Relaxed structures: Sn4Si7C

In Sn4Si7C, every Sn atom was replaced by Ge or Pb. Each began in the structure of Sn4Si7C, and the atoms and the lattice relaxed within its symmetry.

Ge4Si7C (Pm), relaxed in PBEsol (VASP):
{"group": "Pm", "cell": {"a": 6.539, "b": 3.766, "c": 9.233, "beta": 90.01}, "sites": [["C", "1a", 0.674, 0, 0.9182], ["Ge", "1a", 0.3391, 0, 0.5787], ["Ge", "1a", 0.369, 0, 0.8447], ["Ge", "1b", 0.1616, 0.5, 0.1734], ["Ge", "1b", 0.5161, 0.5, 0.2313], ["Si", "1a", 0.6724, 0, 0.1264], ["Si", "1a", 0.9821, 0, 0.2547], ["Si", "1a", 0.9878, 0, 0.5112], ["Si", "1b", 0.1623, 0.5, 0.9187], ["Si", "1b", 0.5111, 0.5, 0.4873], ["Si", "1b", 0.801, 0.5, 0.8542], ["Si", "1b", 0.8235, 0.5, 0.6011]]}

Pb4Si7C (Pm), unstable to distortion according to a learned potential, relaxed in PBEsol (VASP):
{"group": "Pm", "cell": {"a": 8.922, "b": 3.208, "c": 9.523, "beta": 98.16}, "sites": [["C", "1a", 0.065, 0, 0.7355], ["Pb", "1a", 0.141, 0, 0.4929], ["Pb", "1a", 0.4037, 0, 0.2121], ["Pb", "1b", 0.7057, 0.5, 0.4877], ["Pb", "1b", 0.8989, 0.5, 0.1873], ["Si", "1a", 0.5201, 0, 0.958], ["Si", "1a", 0.7778, 0, 0.9491], ["Si", "1a", 0.8551, 0, 0.7243], ["Si", "1b", 0.1491, 0.5, 0.8196], ["Si", "1b", 0.1617, 0.5, 0.0702], ["Si", "1b", 0.407, 0.5, 0.8027], ["Si", "1b", 0.4149, 0.5, 0.5606]]}

Pb4Si7C (Pm), held on the lattice of Sn4Si7C, relaxed in r2SCAN (VASP):
{"group": "Pm", "cell": {"a": 6.97, "b": 3.976, "c": 9.701, "beta": 90.62}, "sites": [["C", "1a", 0.7237, 0, 0.9106], ["Pb", "1a", 0.3149, 0, 0.5604], ["Pb", "1a", 0.3732, 0, 0.8555], ["Pb", "1b", 0.1463, 0.5, 0.1895], ["Pb", "1b", 0.5477, 0.5, 0.2233], ["Si", "1a", 0.7092, 0, 0.1027], ["Si", "1a", 0.9429, 0, 0.5137], ["Si", "1a", 0.9469, 0, 0.2726], ["Si", "1b", 0.1396, 0.5, 0.9238], ["Si", "1b", 0.5258, 0.5, 0.4888], ["Si", "1b", 0.814, 0.5, 0.608], ["Si", "1b", 0.8158, 0.5, 0.851]]}

Pb4Si7C (Pm), held on the lattice of Sn4Si7C, relaxed in PBEsol (VASP):
{"group": "Pm", "cell": {"a": 6.921, "b": 3.958, "c": 9.675, "beta": 90.59}, "sites": [["C", "1a", 0.7299, 0, 0.9054], ["Pb", "1a", 0.3085, 0, 0.5612], ["Pb", "1a", 0.3774, 0, 0.8571], ["Pb", "1b", 0.1493, 0.5, 0.1915], ["Pb", "1b", 0.5557, 0.5, 0.2223], ["Si", "1a", 0.716, 0, 0.0969], ["Si", "1a", 0.9352, 0, 0.5154], ["Si", "1a", 0.9445, 0, 0.2749], ["Si", "1b", 0.139, 0.5, 0.9241], ["Si", "1b", 0.5221, 0.5, 0.4879], ["Si", "1b", 0.8096, 0.5, 0.6106], ["Si", "1b", 0.8128, 0.5, 0.8527]]}
